Relaxed structures: NiAgCu2

Films of NiAgCu2 with (11-20) faces were cut to different thicknesses. Each has the bulk's composition, and bare surfaces. The in-plane lattice was held at the bulk's, and all atoms relaxed.

NiAgCu2 (R3m), spin-polarized, relaxed in r2SCAN:
{"group": "R3m", "cell": {"a": 2.639, "c": 25.349}, "sites": [["Ag", "3a", 0, 0, 0.7508], ["Cu", "3a", 0, 0, 0.2491], ["Cu", "3a", 0, 0, 0.9943], ["Ni", "3a", 0, 0, 0.5057]]}

NiAgCu2 (R3m), spin-polarized, relaxed in PBEsol:
{"group": "R3m", "cell": {"a": 2.626, "c": 25.152}, "sites": [["Ag", "3a", 0, 0, 0.7508], ["Cu", "3a", 0, 0, 0.2491], ["Cu", "3a", 0, 0, 0.9947], ["Ni", "3a", 0, 0, 0.5053]]}

The (11-20) surface of NiAgCu2 (R3m), 3.9 Å film, spin-polarized, relaxed in r2SCAN:
12
Lattice="8.5857 0.0045 0 -0.8135 4.4979 0 0 0 15.6264" pbc="T T F"
Ag 1.976 1.116 6.331
Cu 8.045 2.276 6.62
Cu 5.809 3.394 6.642
Ni 3.605 4.466 6.7
Cu 8.5 0.059 7.813
Cu 6.227 1.158 7.813
Ni 3.99 2.202 7.813
Ag 1.519 3.347 7.813
Ni 3.605 4.466 8.927
Cu 8.045 2.276 9.006
Cu 5.809 3.394 8.984
Ag 1.976 1.116 9.296

The (11-20) surface of NiAgCu2 (R3m), 3.9 Å film, spin-polarized, relaxed in PBEsol:
12
Lattice="8.5201 0 0 -0.8096 4.4764 0 0 0 15.6264" pbc="T T F"
Ag 1.959 1.1 6.351
Cu 7.993 2.259 6.619
Cu 5.758 3.375 6.642
Ni 3.569 4.452 6.706
Cu 8.442 0.049 7.813
Cu 6.176 1.157 7.813
Ni 3.943 2.195 7.813
Ag 1.518 3.323 7.813
Ni 3.569 4.452 8.92
Cu 7.993 2.259 9.008
Cu 5.758 3.375 8.984
Ag 1.959 1.1 9.275

The (11-20) surface of NiAgCu2 (R3m), 5.3 Å film, spin-polarized, relaxed in r2SCAN:
16
Lattice="8.5857 0.0045 0 -0.8135 4.4979 0 0 0 16.9396" pbc="T T F"
Ag 1.99 1.107 6.277
Cu 8.032 2.278 6.69
Cu 5.799 3.388 6.721
Ni 3.614 4.48 6.789
Cu 8.497 0.056 7.742
Ag 1.531 3.336 7.704
Cu 6.229 1.159 7.786
Ni 3.982 2.209 7.82
Ni 3.575 4.458 9.12
Ag 1.938 1.087 9.235
Cu 8.09 2.305 9.197
Cu 5.823 3.408 9.154
Cu 8.439 0.029 10.25
Cu 6.206 1.14 10.218
Ni 4.021 2.231 10.151
Ag 1.583 3.356 10.663

The (11-20) surface of NiAgCu2 (R3m), 5.3 Å film, spin-polarized, relaxed in PBEsol:
16
Lattice="8.5201 0 0 -0.8096 4.4764 0 0 0 16.9396" pbc="T T F"
Ag 1.974 1.1 6.304
Cu 7.979 2.257 6.695
Cu 5.752 3.372 6.711
Ni 3.577 4.459 6.807
Cu 8.439 0.046 7.747
Ag 1.522 3.32 7.723
Cu 6.177 1.153 7.804
Ni 3.942 2.198 7.79
Cu 5.773 3.391 9.136
Ni 3.537 4.436 9.149
Ag 1.926 1.082 9.217
Cu 8.034 2.284 9.192
Ni 3.982 2.221 10.132
Cu 8.384 0.019 10.245
Cu 6.157 1.134 10.229
Ag 1.569 3.339 10.635

The (11-20) surface of NiAgCu2 (R3m), 6.6 Å film, spin-polarized, relaxed in r2SCAN:
20
Lattice="8.5857 0.0045 0 -0.8135 4.4979 0 0 0 18.2528" pbc="T T F"
Ag 2.012 1.124 6.22
Cu 8.017 2.234 6.665
Cu 5.804 3.38 6.719
Ni 4.443 0.006 6.8
Ag 1.516 3.344 7.643
Cu 8.486 0.031 7.806
Ni 3.989 2.23 7.844
Cu 6.234 1.159 7.862
Ag 1.954 1.102 9.126
Cu 8.077 2.29 9.126
Cu 5.8 3.397 9.126
Ni 3.574 4.481 9.126
Cu 8.486 0.031 10.447
Cu 6.234 1.159 10.39
Ni 3.989 2.23 10.409
Ag 1.516 3.344 10.61
Ni 4.443 0.006 11.453
Cu 5.804 3.38 11.534
Cu 8.017 2.234 11.588
Ag 2.012 1.124 12.033

The (11-20) surface of NiAgCu2 (R3m), 6.6 Å film, spin-polarized, relaxed in PBEsol:
20
Lattice="8.5201 0 0 -0.8096 4.4764 0 0 0 18.2528" pbc="T T F"
Ag 2.003 1.121 6.261
Cu 7.968 2.22 6.678
Cu 5.752 3.357 6.724
Ni 4.404 0 6.81
Ag 1.515 3.332 7.666
Cu 8.429 0.026 7.805
Cu 6.174 1.147 7.866
Ni 3.946 2.216 7.852
Ag 1.932 1.096 9.126
Cu 8.017 2.276 9.126
Cu 5.752 3.382 9.126
Ni 3.536 4.457 9.126
Cu 8.429 0.026 10.448
Cu 6.174 1.147 10.387
Ni 3.946 2.216 10.401
Ag 1.515 3.332 10.587
Ni 4.404 0 11.443
Cu 5.752 3.357 11.529
Cu 7.968 2.22 11.575
Ag 2.003 1.121 11.992

The (11-20) surface of NiAgCu2 (R3m), 7.9 Å film, spin-polarized, relaxed in r2SCAN:
24
Lattice="8.5857 0.0045 0 -0.8135 4.4979 0 0 0 19.566" pbc="T T F"
Ag 2.028 1.122 6.19
Cu 8 2.224 6.698
Ni 4.436 0.033 6.836
Cu 5.789 3.385 6.761
Ag 1.52 3.338 7.595
Cu 8.485 0.024 7.796
Cu 6.229 1.156 7.899
Ni 3.988 2.247 7.89
Ag 1.958 1.091 9.068
Cu 8.075 2.284 9.169
Cu 5.816 3.395 9.175
Ni 3.595 4.472 9.175
Cu 8.481 0.035 10.397
Cu 6.223 1.146 10.39
Ni 4.002 2.223 10.391
Ag 1.551 3.34 10.498
Cu 5.822 3.405 11.667
Ni 3.581 4.496 11.675
Cu 8.078 2.273 11.77
Ag 1.927 1.089 11.971
Ni 4.029 2.282 12.73
Cu 6.196 1.136 12.805
Cu 7.594 4.473 12.868
Ag 1.621 3.371 13.376

The (11-20) surface of NiAgCu2 (R3m), 7.9 Å film, spin-polarized, relaxed in PBEsol:
24
Lattice="8.5201 0 0 -0.8096 4.4764 0 0 0 19.566" pbc="T T F"
Ag 2.018 1.119 6.244
Cu 7.957 2.205 6.709
Ni 4.406 0.017 6.85
Cu 5.746 3.357 6.767
Ag 1.513 3.325 7.628
Cu 8.427 0.015 7.807
Cu 6.179 1.147 7.906
Ni 3.952 2.228 7.907
Ag 1.934 1.09 9.078
Cu 8.012 2.272 9.17
Cu 5.759 3.384 9.177
Ni 3.545 4.461 9.172
Cu 8.417 0.034 10.396
Cu 6.164 1.146 10.389
Ni 3.95 2.222 10.394
Ag 1.529 3.328 10.488
Cu 5.774 3.386 11.66
Ni 3.547 4.467 11.659
Cu 8.022 2.253 11.759
Ag 1.918 1.087 11.938
Ni 4.001 2.256 12.716
Cu 6.151 1.119 12.799
Cu 7.552 4.443 12.857
Ag 1.613 3.357 13.322
